Computed properties of Hf3Al5B (R32)

Hf3Al5B was built from HfB2 (P6/mmm) by replacing 83.3% of the B by Al in an ordered pattern.

r2SCAN: meta-GGA DFT (our DFT code), gave the structure
PBEsol: plane-wave DFT (our DFT code), relaxed for itself
RPA@r2SCAN: random-phase approximation (VASP), at the r2SCAN geometry

Computing times, on virtual CPUs of a shared AMD EPYC server
Method | k-points | One run
r2SCAN (our DFT code) | 7×7×7 | 1.7 min on 1 CPU
PBEsol (our DFT code) | 7×7×7 | 52 s on 1 CPU
OFR2 (VASP) | 7×7×7 | not given
HSE06 (our DFT code) | 7×7×7 | 81 s on 8 CPUs
RPA@r2SCAN (VASP) | n/a | not given
One run is the wall time to compute the 9-atom cell from scratch, at fixed geometry with those k-points, plus any analysis of its bands, orbitals and charges, which differs between methods. The RPA's time for a cell covers about twenty starts of its program, on the primitive cell and several k-meshes, which count as one run.

The cell's proportions changed by 44% as it relaxed. A machine-learned potential finds that this structure, once disturbed, distorts and gains at least 108 meV per atom. The RPA's numerical error is about 5 meV per atom in a crystal with a clear gap and 15 in one without, or at times three times that, so it doesn't resolve smaller differences. The density of states is a broadened average over interpolated bands, and can be 20% or more from the value at the Fermi level itself.

The crystal is trigonal (R32). Its primitive cell in extended XYZ format, in Å:
9
Lattice="4.1688 0 3.2435 -2.0844 3.6103 3.2435 -2.0844 -3.6103 3.2435" pbc="T T T"
Al -2.084 -1.052 4.865
Al -0.131 2.331 4.865
Al 2.215 -1.279 4.865
Al 0 -2.407 5.026
Al 2.084 1.203 4.704
B -2.084 1.203 4.865
Hf -1.988 3.554 3.244
Hf -0.097 -0.056 3.244
Hf 0 0.112 6.487

Property | Method and value
Formation energy (eV/atom) | r2SCAN gives −0.249, PBEsol gives −0.217, RPA@r2SCAN gives −0.188
Volume per atom (Å³) | r2SCAN gives 16.27, PBEsol gives 16.07
Bulk modulus (GPa) | PBEsol gives 125
Density of states within 0.4 eV of E_F (states/eV per atom) | r2SCAN gives 0.36, PBEsol gives 0.38

It has no band gap in r2SCAN, and the states at the Fermi level are mainly Hf d and Al p. It has none in HSE06 either.

At 0 K, r2SCAN finds no imaginary vibration at the zone centre, though the machine-learned potential PET-OMat-S finds it unstable, with imaginary vibration in a supercell of 72 atoms (down to 77i cm⁻¹).